Relaxed structures: CaCd2As2

In CaCd2As2, every Ca atom was replaced by Sr, Ba or Eu. Each began in the structure of CaCd2As2, and the atoms and the lattice relaxed within its symmetry.

BaCd2As2 (P-3m1), relaxed in PBE (VASP):
{"group": "P-3m1", "cell": {"a": 4.598, "c": 7.784}, "sites": [["As", "2d", "1/3", "2/3", 0.2632], ["Ba", "1a", 0, 0, 0], ["Cd", "2d", "1/3", "2/3", 0.6299]]}

EuCd2As2 (P-3m1), spin-polarized, relaxed in PBE (VASP):
{"group": "P-3m1", "cell": {"a": 4.508, "c": 7.253}, "sites": [["As", "2d", "1/3", "2/3", 0.2401], ["Cd", "2d", "1/3", "2/3", 0.6362], ["Eu", "1a", 0, 0, 0]]}

SrCd2As2 (P-3m1), held on the lattice of CaCd2As2, relaxed in PBE (VASP):
{"group": "P-3m1", "cell": {"a": 4.455, "c": 7.232}, "sites": [["As", "2d", "1/3", "2/3", 0.2446], ["Cd", "2d", "1/3", "2/3", 0.6337], ["Sr", "1a", 0, 0, 0]]}
